Computed properties of Pt5Ni3Ge2Si6 (Pm)

The starting structure is that of PtSi (Pnma), with 1/4 of the Si replaced by Ge and 3/8 of the Pt replaced by Ni in one ordered arrangement.

How was it computed?
The geometry is from PBE (420 eV cutoff) under symmetry constraints. Values from the machine-learned potential PET-OMat-S follow a separate relaxation.

Computing times, on virtual CPUs of a shared Intel Xeon (Granite Rapids) server
Method | k-points | One run
PBE | 4×9×4 | 3.4 min on 2 CPUs
r2SCAN | 4×9×4 | 7.9 min on 1 CPU
PET-OMat-S | n/a | under 1 s on 1 CPU
One run is the wall time to compute the 16-atom cell from scratch, at fixed geometry with those k-points, plus any analysis of its bands, orbitals and charges, which differs between methods.

The density of states is a broadened average over interpolated bands, and can be 20% or more from the value at the Fermi level itself. The properties listed below are for a state with no moment on Ni. The k-mesh alone can make changes of about 3% in the density of states, so its trend here is hardly resolved.

Where are the atoms?
The crystal is monoclinic (Pm). Its primitive cell in extended XYZ format, in Å:
16
Lattice="8.0989 0 -0.0007 0 3.5743 0 -0.6267 0 8.0999" pbc="T T T"
Si 2.184 0 3.164
Si 6.995 0 2.422
Si 0.543 1.787 5.656
Si 5.903 0 7.201
Si 1.484 1.787 0.956
Si 2.582 0 6.362
Ni 7.037 0 4.807
Ni 7.278 1.787 0.796
Ni 2.828 1.787 4.844
Ge 5.386 1.787 5.004
Ge 4.973 1.787 1.645
Pt 0.519 1.787 3.26
Pt 0.139 0 7.282
Pt 3.123 0 0.748
Pt 4.253 1.787 7.274
Pt 4.551 0 3.373

What does the calculation predict?
Property | Method and value
Formation energy (eV/atom) | PBE gives −0.540, PET-OMat-S gives −0.525
Volume per atom (Å³) | PBE gives 14.65, PET-OMat-S gives 14.59
Bulk modulus (GPa) | PET-OMat-S gives 158
Density of states within 0.4 eV of E_F (states/eV per atom) | PBE gives 0.30

It has no band gap in PBE.

What is known of its stability?
At 0 K, PET-OMat-S finds no imaginary vibration in a supercell of 32 atoms.